Relaxed structures: HfS2

A uniaxial stress strained HfS2 along [0001]. Positive strain is tensile. The atoms and the rest of the lattice relaxed, so that the only stress is the imposed one.

HfS2 (R-3m), relaxed in vdW-DF-C09 (SIESTA):
{"group": "R-3m", "cell": {"a": 3.597, "c": 17.595}, "sites": [["Hf", "3a", 0, 0, 0], ["S", "6c", 0, 0, 0.2505]]}

HfS2 (R-3m), -1% uniaxial strain along [0001], relaxed in HSE06+D3 (VASP):
{"group": "R-3m", "cell": {"a": 3.619, "c": 18.229}, "sites": [["Hf", "3a", 0, 0, 0], ["S", "6c", 0, 0, 0.2549]]}

HfS2 (R-3m), -1% uniaxial strain along [0001], relaxed in rev-vdW-DF2 (Quantum ESPRESSO):
{"group": "R-3m", "cell": {"a": 3.628, "c": 17.751}, "sites": [["Hf", "3a", 0, 0, 0], ["S", "6c", 0, 0, 0.2517]]}

HfS2 (R-3m), -1% uniaxial strain along [0001], relaxed in r2SCAN+D3(BJ) (VASP):
{"group": "R-3m", "cell": {"a": 3.625, "c": 17.77}, "sites": [["Hf", "3a", 0, 0, 0], ["S", "6c", 0, 0, 0.2529]]}

HfS2 (R-3m), -1% uniaxial strain along [0001], relaxed in LDA (GPAW):
{"group": "R-3m", "cell": {"a": 3.566, "c": 17.323}, "sites": [["Hf", "3a", 0, 0, 0], ["S", "6c", 0, 0, 0.2503]]}

HfS2 (R-3m), -1% uniaxial strain along [0001], relaxed in vdW-DF-C09 (SIESTA):
{"group": "R-3m", "cell": {"a": 3.6, "c": 17.422}, "sites": [["Hf", "3a", 0, 0, 0], ["S", "6c", 0, 0, 0.2499]]}

HfS2 (R-3m), -0.5% uniaxial strain along [0001], relaxed in HSE06+D3 (VASP):
{"group": "R-3m", "cell": {"a": 3.618, "c": 18.321}, "sites": [["Hf", "3a", 0, 0, 0], ["S", "6c", 0, 0, 0.2552]]}

HfS2 (R-3m), -0.5% uniaxial strain along [0001], relaxed in rev-vdW-DF2 (Quantum ESPRESSO):
{"group": "R-3m", "cell": {"a": 3.626, "c": 17.841}, "sites": [["Hf", "3a", 0, 0, 0], ["S", "6c", 0, 0, 0.2521]]}

HfS2 (R-3m), -0.5% uniaxial strain along [0001], relaxed in r2SCAN+D3(BJ) (VASP):
{"group": "R-3m", "cell": {"a": 3.624, "c": 17.86}, "sites": [["Hf", "3a", 0, 0, 0], ["S", "6c", 0, 0, 0.2533]]}

HfS2 (R-3m), -0.5% uniaxial strain along [0001], relaxed in LDA (GPAW):
{"group": "R-3m", "cell": {"a": 3.564, "c": 17.411}, "sites": [["Hf", "3a", 0, 0, 0], ["S", "6c", 0, 0, 0.2507]]}

HfS2 (R-3m), -0.5% uniaxial strain along [0001], relaxed in vdW-DF-C09 (SIESTA):
{"group": "R-3m", "cell": {"a": 3.598, "c": 17.51}, "sites": [["Hf", "3a", 0, 0, 0], ["S", "6c", 0, 0, 0.2502]]}

HfS2 (R-3m), +0.5% uniaxial strain along [0001], relaxed in HSE06+D3 (VASP):
{"group": "R-3m", "cell": {"a": 3.617, "c": 18.505}, "sites": [["Hf", "3a", 0, 0, 0], ["S", "6c", 0, 0, 0.2559]]}

HfS2 (R-3m), +0.5% uniaxial strain along [0001], relaxed in rev-vdW-DF2 (Quantum ESPRESSO):
{"group": "R-3m", "cell": {"a": 3.624, "c": 18.02}, "sites": [["Hf", "3a", 0, 0, 0], ["S", "6c", 0, 0, 0.2527]]}

HfS2 (R-3m), +0.5% uniaxial strain along [0001], relaxed in r2SCAN+D3(BJ) (VASP):
{"group": "R-3m", "cell": {"a": 3.622, "c": 18.039}, "sites": [["Hf", "3a", 0, 0, 0], ["S", "6c", 0, 0, 0.2539]]}

HfS2 (R-3m), +0.5% uniaxial strain along [0001], relaxed in LDA (GPAW):
{"group": "R-3m", "cell": {"a": 3.562, "c": 17.586}, "sites": [["Hf", "3a", 0, 0, 0], ["S", "6c", 0, 0, 0.2513]]}

HfS2 (R-3m), +0.5% uniaxial strain along [0001], relaxed in vdW-DF-C09 (SIESTA):
{"group": "R-3m", "cell": {"a": 3.595, "c": 17.686}, "sites": [["Hf", "3a", 0, 0, 0], ["S", "6c", 0, 0, 0.2509]]}

HfS2 (R-3m), +1% uniaxial strain along [0001], relaxed in HSE06+D3 (VASP):
{"group": "R-3m", "cell": {"a": 3.617, "c": 18.597}, "sites": [["Hf", "3a", 0, 0, 0], ["S", "6c", 0, 0, 0.2563]]}

HfS2 (R-3m), +1% uniaxial strain along [0001], relaxed in rev-vdW-DF2 (Quantum ESPRESSO):
{"group": "R-3m", "cell": {"a": 3.623, "c": 18.11}, "sites": [["Hf", "3a", 0, 0, 0], ["S", "6c", 0, 0, 0.2531]]}

HfS2 (R-3m), +1% uniaxial strain along [0001], relaxed in r2SCAN+D3(BJ) (VASP):
{"group": "R-3m", "cell": {"a": 3.621, "c": 18.129}, "sites": [["Hf", "3a", 0, 0, 0], ["S", "6c", 0, 0, 0.2543]]}

HfS2 (R-3m), +1% uniaxial strain along [0001], relaxed in LDA (GPAW):
{"group": "R-3m", "cell": {"a": 3.561, "c": 17.673}, "sites": [["Hf", "3a", 0, 0, 0], ["S", "6c", 0, 0, 0.2517]]}

HfS2 (R-3m), +1% uniaxial strain along [0001], relaxed in vdW-DF-C09 (SIESTA):
{"group": "R-3m", "cell": {"a": 3.594, "c": 17.774}, "sites": [["Hf", "3a", 0, 0, 0], ["S", "6c", 0, 0, 0.2512]]}

HfS2 (R-3m), +1% uniaxial strain along [0001], other dimensions held, relaxed in HSE06+D3 (VASP):
{"group": "R-3m", "cell": {"a": 3.618, "c": 18.597}, "sites": [["Hf", "3a", 0, 0, 0], ["S", "6c", 0, 0, 0.2563]]}

HfS2 (R-3m), +1% uniaxial strain along [0001], other dimensions held, relaxed in rev-vdW-DF2 (Quantum ESPRESSO):
{"group": "R-3m", "cell": {"a": 3.625, "c": 18.11}, "sites": [["Hf", "3a", 0, 0, 0], ["S", "6c", 0, 0, 0.2531]]}

HfS2 (R-3m), +1% uniaxial strain along [0001], other dimensions held, relaxed in r2SCAN+D3(BJ) (VASP):
{"group": "R-3m", "cell": {"a": 3.623, "c": 18.129}, "sites": [["Hf", "3a", 0, 0, 0], ["S", "6c", 0, 0, 0.2543]]}

HfS2 (R-3m), +1% uniaxial strain along [0001], other dimensions held, relaxed in LDA (GPAW):
{"group": "R-3m", "cell": {"a": 3.563, "c": 17.673}, "sites": [["Hf", "3a", 0, 0, 0], ["S", "6c", 0, 0, 0.2517]]}

HfS2 (R-3m), +1% uniaxial strain along [0001], other dimensions held, relaxed in vdW-DF-C09 (SIESTA):
{"group": "R-3m", "cell": {"a": 3.597, "c": 17.774}, "sites": [["Hf", "3a", 0, 0, 0], ["S", "6c", 0, 0, 0.2513]]}
